Relaxed structures: WSSe

One point defect at a time was put into WSSe: S-on-Se antisite (site 1 of 4); W vacancy (next to 1 S and 5 Se). The perfect cell has 24 atoms. Its lattice was held, and the atoms relaxed.

WSSe (Cm), relaxed in PBE+D3(BJ) (GPAW):
{"group": "Cm", "cell": {"a": 25.59, "b": 3.214, "c": 5.562, "beta": 102.46}, "sites": [["S", "2a", 0.0651, 0.5, 0.2325], ["S", "2a", 0.1888, 0, 0.8553], ["S", "2a", 0.1899, 0.5, 0.3562], ["S", "2a", 0.3108, 0.5, 0.1444], ["Se", "2a", 0.0586, 0, 0.7259], ["Se", "2a", 0.3044, 0, 0.6381], ["Se", "2a", 0.4406, 0, 0.7744], ["Se", "2a", 0.442, 0.5, 0.2732], ["W", "2a", 0.1274, 0.5, 0.9635], ["W", "2a", 0.1274, 0, 0.4582], ["W", "2a", 0.3726, 0, 0.0422], ["W", "2a", 0.3727, 0.5, 0.5361]]}

A neutral S-on-Se antisite (site 1 of 4) in WSSe (Cm), 24-atom cell, relaxed in PBE+D3(BJ) (GPAW):
24
Lattice="-1.1605 3.214 5.4399 1.1605 3.214 -5.4399 -11.6429 -1.607 -5.3059" pbc="T T T"
Se -9.459 1.607 -8.641
W -8.146 1.607 -6.48
Se -10.008 0.004 -5.906
Se -10.007 3.21 -5.906
S -3.647 1.61 -5.513
Se -6.675 3.215 -5.2
W -2.317 3.214 -4.279
W -8.733 -0.001 -3.726
W -8.733 3.216 -3.726
Se -10.613 1.607 -3.204
S -4.204 0 -2.783
S -4.231 3.214 -2.792
S -7.414 1.607 -2.514
S -7.412 4.821 -2.515
S -1.181 3.214 -2.142
W -2.898 1.62 -1.553
W -2.898 4.807 -1.553
W -9.311 1.607 -1.039
S -4.808 1.604 -0.073
Se -7.834 3.213 0.241
S -1.763 1.607 0.578
S -1.763 4.821 0.578
W -3.476 3.214 1.146
Se -2.185 3.214 3.332

A neutral W vacancy (next to 1 S and 5 Se) in WSSe (Cm), 24-atom cell, relaxed in PBE+D3(BJ) (GPAW):
23
Lattice="-1.1605 3.214 5.4399 1.1605 3.214 -5.4399 -11.6429 -1.607 -5.3059" pbc="T T T"
Se -9.58 1.6 -9.091
S -6.654 1.603 -7.674
Se -9.808 0.163 -6.036
Se -9.841 3.093 -6.016
S -3.67 1.606 -5.501
Se -6.635 3.367 -5.069
W -2.33 3.214 -4.285
W -8.705 -0.077 -3.729
W -8.699 3.279 -3.721
Se -10.559 1.605 -3.244
S -4.223 -0.001 -2.766
S -4.22 3.214 -2.773
S -7.446 1.602 -2.513
Se -1.034 3.216 -2.102
W -2.908 1.608 -1.536
W -2.914 4.82 -1.533
W -9.326 1.609 -1.045
S -4.818 1.606 -0.069
Se -7.79 3.052 0.381
S -1.784 1.615 0.589
S -1.786 4.812 0.59
W -3.497 3.213 1.162
Se -2.188 3.212 3.349
